Crystal record: Mn4H5 (P-42m)

Mn4H5 was derived from Ti4H5 (P-42m) by replacing Ti by Mn.

PBE: plane-wave DFT (GPAW), gave the structure
PET-OMat-S: machine-learned potential, relaxed for itself
TPSS: meta-GGA DFT (VASP), at the PBE geometry

Computing times, on virtual CPUs of a shared server
Method | k-points | One run
PBE (GPAW) | 7×7×7 | 1.7 min on 2 CPUs
TPSS (VASP) | 7×7×7 | not given
PET-OMat-S | n/a | under 1 s on 1 CPU
One run is the wall time to compute the 9-atom cell from scratch, at fixed geometry with those k-points, plus any analysis of its bands, orbitals and charges, which differs between methods.

The density of states is a broadened average over interpolated bands, and can be 20% or more from the value at the Fermi level itself. The formation energy's elemental references include antiferromagnetic fcc Mn. Bulk Mn4H5 was computed with parallel spins. At its relaxed geometry under PBE, one antiparallel start ends about 80 meV per magnetic atom higher, and no other order was tried.

{"space_group": "P-42m (No. 111)", "abc_angstrom": [4.008, 4.008, 4.258], "angles": [90, 90, 90], "sites": [["H", "2f", 0, 0.5, 0.5], ["H", "2e", 0, 0.5, 0], ["H", "1c", 0, 0, 0.5], ["Mn", "4n", 0.256, 0.256, 0.247]]}

Property | PBE | PET-OMat-S | TPSS
Formation energy (eV/atom) | 0.091 | 0.035 | n/a
Spin moment per atom (μB) | 1.31 | n/a | 1.37
Volume per atom (Å³) | 7.60 | 7.61 | n/a
Density of states at E_F (states/eV per atom) | 0.47 | n/a | 0.36

It has no band gap in PBE, and the states at the Fermi level are mainly Mn d.

At 0 K, PET-OMat-S finds almost no stiffness against one strain. In PBE it is unstable against its elements.